Relaxed structures: Ca3Cu

In Ca3Cu, one Ca atom in 24 (12-fold site) was replaced by Sr or Zr. All runs used one cell of 32 atoms, in which the atoms and the lattice relaxed.

Ca3Cu (P4/mmm), relaxed in r2SCAN:
{"group": "P4/mmm", "cell": {"a": 3.651, "c": 9.554}, "sites": [["Ca", "1a", 0, 0, 0], ["Ca", "2h", 0.5, 0.5, 0.3215], ["Cu", "1b", 0, 0, 0.5]]}

Ca3Cu (P4/mmm), relaxed in PBEsol:
{"group": "P4/mmm", "cell": {"a": 3.597, "c": 9.367}, "sites": [["Ca", "1a", 0, 0, 0], ["Ca", "2h", 0.5, 0.5, 0.3197], ["Cu", "1b", 0, 0, 0.5]]}

Ca3Cu (P4/mmm), relaxed in HSE06:
{"group": "P4/mmm", "cell": {"a": 3.72, "c": 9.6}, "sites": [["Ca", "1a", 0, 0, 0], ["Ca", "2h", 0.5, 0.5, 0.317], ["Cu", "1b", 0, 0, 0.5]]}

Ca3Cu (P4/mmm), relaxed in HSEsol:
{"group": "P4/mmm", "cell": {"a": 3.668, "c": 9.5}, "sites": [["Ca", "1a", 0, 0, 0], ["Ca", "2h", 0.5, 0.5, 0.3184], ["Cu", "1b", 0, 0, 0.5]]}

Sr substituting for Ca (12-fold site) in Ca3Cu (P4/mmm), 1 in 24, relaxed in r2SCAN:
{"group": "I4/mmm", "cell": {"a": 10.351, "c": 19.195}, "sites": [["Ca", "2b", 0, 0, 0.5], ["Ca", "4c", 0, 0.5, 0], ["Ca", "8h", 0.2462, 0.2462, 0.5], ["Ca", "16n", 0, 0.2496, 0.3393], ["Ca", "16n", 0, 0.252, 0.1619], ["Cu", "4d", 0, 0.5, 0.25], ["Cu", "4e", 0, 0, 0.2493], ["Cu", "8f", 0.25, 0.25, 0.25], ["Sr", "2a", 0, 0, 0]]}

Sr substituting for Ca (12-fold site) in Ca3Cu (P4/mmm), 1 in 24, relaxed in PBEsol:
{"group": "I4/mmm", "cell": {"a": 10.198, "c": 18.814}, "sites": [["Ca", "2b", 0, 0, 0.5], ["Ca", "4c", 0, 0.5, 0], ["Ca", "8h", 0.2463, 0.2463, 0.5], ["Ca", "16n", 0, 0.2495, 0.34], ["Ca", "16n", 0, 0.2518, 0.1608], ["Cu", "4d", 0, 0.5, 0.25], ["Cu", "4e", 0, 0, 0.2492], ["Cu", "8f", 0.25, 0.25, 0.25], ["Sr", "2a", 0, 0, 0]]}

Sr substituting for Ca (12-fold site) in Ca3Cu (P4/mmm), 1 in 24, relaxed in HSE06:
{"group": "I4/mmm", "cell": {"a": 10.552, "c": 19.281}, "sites": [["Ca", "2b", 0, 0, 0.5], ["Ca", "4c", 0, 0.5, 0], ["Ca", "8h", 0.2463, 0.2463, 0.5], ["Ca", "16n", 0, 0.2496, 0.3417], ["Ca", "16n", 0, 0.2521, 0.1597], ["Cu", "4d", 0, 0.5, 0.25], ["Cu", "4e", 0, 0, 0.2493], ["Cu", "8f", 0.25, 0.25, 0.25], ["Sr", "2a", 0, 0, 0]]}

Sr substituting for Ca (12-fold site) in Ca3Cu (P4/mmm), 1 in 24, relaxed in HSEsol:
{"group": "I4/mmm", "cell": {"a": 10.4, "c": 19.076}, "sites": [["Ca", "2b", 0, 0, 0.5], ["Ca", "4c", 0, 0.5, 0], ["Ca", "8h", 0.2465, 0.2465, 0.5], ["Ca", "16n", 0, 0.2497, 0.341], ["Ca", "16n", 0, 0.252, 0.1603], ["Cu", "4d", 0, 0.5, 0.25], ["Cu", "4e", 0, 0, 0.2494], ["Cu", "8f", 0.25, 0.25, 0.25], ["Sr", "2a", 0, 0, 0]]}

Zr substituting for Ca (12-fold site) in Ca3Cu (P4/mmm), 1 in 24, relaxed in r2SCAN:
{"group": "I4/mmm", "cell": {"a": 10.238, "c": 18.903}, "sites": [["Ca", "2b", 0, 0, 0.5], ["Ca", "4c", 0, 0.5, 0], ["Ca", "8h", 0.2383, 0.2383, 0], ["Ca", "16n", 0, 0.2438, 0.1572], ["Ca", "16n", 0, 0.2519, 0.339], ["Cu", "4d", 0, 0.5, 0.25], ["Cu", "4e", 0, 0, 0.2519], ["Cu", "8f", 0.25, 0.25, 0.25], ["Zr", "2a", 0, 0, 0]]}

Zr substituting for Ca (12-fold site) in Ca3Cu (P4/mmm), 1 in 24, relaxed in PBEsol:
{"group": "I4/mmm", "cell": {"a": 10.096, "c": 18.519}, "sites": [["Ca", "2b", 0, 0, 0.5], ["Ca", "4c", 0, 0.5, 0], ["Ca", "8h", 0.2383, 0.2383, 0], ["Ca", "16n", 0, 0.2438, 0.1564], ["Ca", "16n", 0, 0.2518, 0.3398], ["Cu", "4d", 0, 0.5, 0.25], ["Cu", "4e", 0, 0, 0.2519], ["Cu", "8f", 0.25, 0.25, 0.25], ["Zr", "2a", 0, 0, 0]]}

Zr substituting for Ca (12-fold site) in Ca3Cu (P4/mmm), 1 in 24, relaxed in HSE06:
{"group": "I4/mmm", "cell": {"a": 10.432, "c": 18.983}, "sites": [["Ca", "2b", 0, 0, 0.5], ["Ca", "4c", 0, 0.5, 0], ["Ca", "8h", 0.2389, 0.2389, 0], ["Ca", "16n", 0, 0.2427, 0.1544], ["Ca", "16n", 0, 0.2527, 0.3415], ["Cu", "4d", 0, 0.5, 0.25], ["Cu", "4e", 0, 0, 0.2525], ["Cu", "8f", 0.25, 0.25, 0.25], ["Zr", "2a", 0, 0, 0]]}

Zr substituting for Ca (12-fold site) in Ca3Cu (P4/mmm), 1 in 24, relaxed in HSEsol:
{"group": "I4/mmm", "cell": {"a": 10.284, "c": 18.786}, "sites": [["Ca", "2b", 0, 0, 0.5], ["Ca", "4c", 0, 0.5, 0], ["Ca", "8h", 0.2386, 0.2386, 0], ["Ca", "16n", 0, 0.2429, 0.1552], ["Ca", "16n", 0, 0.2525, 0.3406], ["Cu", "4d", 0, 0.5, 0.25], ["Cu", "4e", 0, 0, 0.2522], ["Cu", "8f", 0.25, 0.25, 0.25], ["Zr", "2a", 0, 0, 0]]}
